Relaxed structures: CsNaZnO2

In CsNaZnO2, a fraction x of the Zn atoms was replaced by Mg. Every composition used one cell of 10 atoms with 2 of these sites, and the atoms and the lattice relaxed.

CsNaZnO2 (C2/c), relaxed in r2SCAN (our DFT code):
{"group": "C2/c", "cell": {"a": 6.508, "b": 10.357, "c": 5.612, "beta": 119.06}, "sites": [["Cs", "4e", 0, 0.1242, 0.75], ["Na", "4e", 0, 0.2376, 0.25], ["O", "8f", 0.1661, 0.3945, 0.5866], ["Zn", "4e", 0, 0.49, 0.75]]}

CsNaZnO2 (C2/c), relaxed in r2SCAN-L (VASP):
{"group": "C2/c", "cell": {"a": 6.521, "b": 10.327, "c": 5.644, "beta": 119.13}, "sites": [["Cs", "4e", 0, 0.125, 0.75], ["Na", "4e", 0, 0.2377, 0.25], ["O", "8f", 0.1669, 0.3933, 0.5869], ["Zn", "4e", 0, 0.4895, 0.75]]}

CsNaZnO2 (C2/c), relaxed in r2SCAN+D3(BJ)-ATM (our DFT code):
{"group": "C2/c", "cell": {"a": 6.477, "b": 10.314, "c": 5.593, "beta": 119.07}, "sites": [["Cs", "4e", 0, 0.1247, 0.75], ["Na", "4e", 0, 0.2374, 0.25], ["O", "8f", 0.1666, 0.3942, 0.5869], ["Zn", "4e", 0, 0.4901, 0.75]]}

CsNaZnO2 (C2/c), relaxed in LDA (CP2K):
{"group": "C2/c", "cell": {"a": 6.374, "b": 10.149, "c": 5.59, "beta": 119.33}, "sites": [["Cs", "4e", 0, 0.1245, 0.75], ["Na", "4e", 0, 0.2371, 0.25], ["O", "8f", 0.1665, 0.3938, 0.5859], ["Zn", "4e", 0, 0.489, 0.75]]}

Cs2Na2MgZnO4 (C2), relaxed in PBEsol (our DFT code):
{"group": "C2", "cell": {"a": 6.541, "b": 10.373, "c": 5.557, "beta": 119.13}, "sites": [["Cs", "2a", 0, 0.8757, 0], ["Cs", "2b", 0, 0.12, 0.5], ["Mg", "2b", 0, 0.4914, 0.5], ["Na", "2a", 0, 0.2392, 0], ["Na", "2b", 0, 0.7646, 0.5], ["O", "4c", 0.1692, 0.6041, 0.8374], ["O", "4c", 0.1702, 0.3955, 0.3421], ["Zn", "2a", 0, 0.51, 0]]}

Cs2Na2MgZnO4 (C2), relaxed in r2SCAN-L (VASP):
{"group": "C2", "cell": {"a": 6.541, "b": 10.388, "c": 5.575, "beta": 118.91}, "sites": [["Cs", "2a", 0, 0.8727, 0], ["Cs", "2b", 0, 0.1241, 0.5], ["Mg", "2b", 0, 0.4922, 0.5], ["Na", "2a", 0, 0.238, 0], ["Na", "2b", 0, 0.7659, 0.5], ["O", "4c", 0.1668, 0.3937, 0.3424], ["O", "4c", 0.1671, 0.6052, 0.8323], ["Zn", "2a", 0, 0.5092, 0]]}

Cs2Na2MgZnO4 (C2), relaxed in r2SCAN+D3(BJ)-ATM (our DFT code):
{"group": "C2", "cell": {"a": 6.505, "b": 10.375, "c": 5.545, "beta": 118.84}, "sites": [["Cs", "2a", 0, 0.8727, 0], ["Cs", "2b", 0, 0.1236, 0.5], ["Mg", "2b", 0, 0.4921, 0.5], ["Na", "2a", 0, 0.2381, 0], ["Na", "2b", 0, 0.7655, 0.5], ["O", "4c", 0.167, 0.6049, 0.8342], ["O", "4c", 0.1673, 0.3945, 0.3402], ["Zn", "2a", 0, 0.5092, 0]]}

Cs2Na2MgZnO4 (C2), relaxed in LDA (CP2K):
{"group": "C2", "cell": {"a": 6.44, "b": 10.196, "c": 5.54, "beta": 119.19}, "sites": [["Cs", "2a", 0, 0.8713, 0], ["Cs", "2b", 0, 0.1227, 0.5], ["Mg", "2b", 0, 0.4912, 0.5], ["Na", "2a", 0, 0.2378, 0], ["Na", "2b", 0, 0.7668, 0.5], ["O", "4c", 0.1681, 0.6061, 0.8363], ["O", "4c", 0.1692, 0.3939, 0.3397], ["Zn", "2a", 0, 0.5102, 0]]}

CsNaMgO2 (C2/c), relaxed in r2SCAN (our DFT code):
{"group": "C2/c", "cell": {"a": 6.571, "b": 10.436, "c": 5.578, "beta": 118.97}, "sites": [["Cs", "4e", 0, 0.1264, 0.75], ["Mg", "4e", 0, 0.4927, 0.75], ["Na", "4e", 0, 0.2344, 0.25], ["O", "8f", 0.165, 0.3959, 0.5862]]}

CsNaMgO2 (C2/c), relaxed in r2SCAN-L (VASP):
{"group": "C2/c", "cell": {"a": 6.553, "b": 10.41, "c": 5.564, "beta": 118.83}, "sites": [["Cs", "4e", 0, 0.1268, 0.75], ["Mg", "4e", 0, 0.4926, 0.75], ["Na", "4e", 0, 0.2341, 0.25], ["O", "8f", 0.165, 0.3957, 0.5858]]}

CsNaMgO2 (C2/c), relaxed in r2SCAN+D3(BJ)-ATM (our DFT code):
{"group": "C2/c", "cell": {"a": 6.534, "b": 10.392, "c": 5.559, "beta": 118.97}, "sites": [["Cs", "4e", 0, 0.1269, 0.75], ["Mg", "4e", 0, 0.4927, 0.75], ["Na", "4e", 0, 0.2341, 0.25], ["O", "8f", 0.1654, 0.3955, 0.5864]]}
